Relaxed structures: LiCaCrF6

Shear strain was applied to LiCaCrF6 between [1-100] and [0001]. The strain is the decrease of the right angle between them, in hundredths of a radian. Only the atoms relaxed in the strained cells.

LiCaCrF6 (P-31c), spin-polarized, relaxed in PBEsol (Quantum ESPRESSO):
{"group": "P-31c", "cell": {"a": 5.084, "c": 9.762}, "sites": [["Ca", "2b", 0, 0, 0], ["Cr", "2d", "1/3", "2/3", 0.75], ["F", "12i", 0.0168, 0.3635, 0.6402], ["Li", "2c", "1/3", "2/3", 0.25]]}

LiCaCrF6 (P-31c), +2.25% shear strain between [1-100] and [0001], spin-polarized, relaxed in PBEsol (Quantum ESPRESSO):
{"group": "P-1", "cell": {"a": 5.084, "b": 5.084, "c": 9.762, "alpha": 91.12, "beta": 90.0, "gamma": 120.0}, "sites": [["Ca", "1a", 0, 0, 0], ["Ca", "1b", 0, 0, 0.5], ["Cr", "2i", 0.3338, 0.6667, 0.25], ["F", "2i", 0.0172, 0.6524, 0.1398], ["F", "2i", 0.0207, 0.3657, 0.3593], ["F", "2i", 0.3489, 0.3616, 0.1398], ["F", "2i", 0.3494, 0.9869, 0.3606], ["F", "2i", 0.3625, 0.346, 0.6406], ["F", "2i", 0.3644, 0.0203, 0.859], ["Li", "2i", 0.3317, 0.6667, 0.75]]}

LiCaCrF6 (P-31c), +4.5% shear strain between [1-100] and [0001], spin-polarized, relaxed in PBEsol (Quantum ESPRESSO):
{"group": "P-1", "cell": {"a": 5.084, "b": 5.085, "c": 9.764, "alpha": 92.23, "beta": 90.0, "gamma": 119.99}, "sites": [["Ca", "1a", 0, 0, 0], ["Ca", "1b", 0, 0, 0.5], ["Cr", "2i", 0.3344, 0.667, 0.25], ["F", "2i", 0.0176, 0.6515, 0.1395], ["F", "2i", 0.0244, 0.3683, 0.3589], ["F", "2i", 0.3514, 0.3601, 0.1394], ["F", "2i", 0.3521, 0.9907, 0.3614], ["F", "2i", 0.3617, 0.3454, 0.6409], ["F", "2i", 0.3651, 0.0237, 0.8583], ["Li", "2i", 0.3302, 0.6668, 0.75]]}

LiCaCrF6 (P-31c), +6.75% shear strain between [1-100] and [0001], spin-polarized, relaxed in PBEsol (Quantum ESPRESSO):
{"group": "P-1", "cell": {"a": 5.084, "b": 5.086, "c": 9.767, "alpha": 93.35, "beta": 90.0, "gamma": 119.99}, "sites": [["Ca", "1a", 0, 0, 0], ["Ca", "1b", 0, 0, 0.5], ["Cr", "2i", 0.335, 0.6674, 0.2499], ["F", "2i", 0.0179, 0.6505, 0.1391], ["F", "2i", 0.0278, 0.3714, 0.3583], ["F", "2i", 0.3544, 0.3588, 0.1389], ["F", "2i", 0.3547, 0.9948, 0.3623], ["F", "2i", 0.3611, 0.3449, 0.6413], ["F", "2i", 0.3657, 0.027, 0.8576], ["Li", "2i", 0.3287, 0.6669, 0.75]]}
